Relaxed structures: FeCo3Pd2

In FeCo3Pd2, every Pd atom was replaced by Ni or Pt. Each began in the structure of FeCo3Pd2, and the atoms and the lattice relaxed within its symmetry.

FeCo3Ni2 (P3m1), held on the lattice of FeCo3Pd2, spin-polarized, relaxed in PBEsol (VASP):
{"group": "P3m1", "cell": {"a": 2.6, "c": 24.832}, "sites": [["Co", "1b", "1/3", "2/3", 0.0446], ["Co", "1b", "1/3", "2/3", 0.2071], ["Co", "1b", "1/3", "2/3", 0.7086], ["Co", "1b", "1/3", "2/3", 0.8714], ["Co", "1c", "2/3", "1/3", 0.1263], ["Co", "1c", "2/3", "1/3", 0.7899], ["Fe", "1b", "1/3", "2/3", 0.3753], ["Fe", "1c", "2/3", "1/3", 0.9581], ["Ni", "1b", "1/3", "2/3", 0.5429], ["Ni", "1c", "2/3", "1/3", 0.2903], ["Ni", "1c", "2/3", "1/3", 0.4587], ["Ni", "1c", "2/3", "1/3", 0.6269]]}
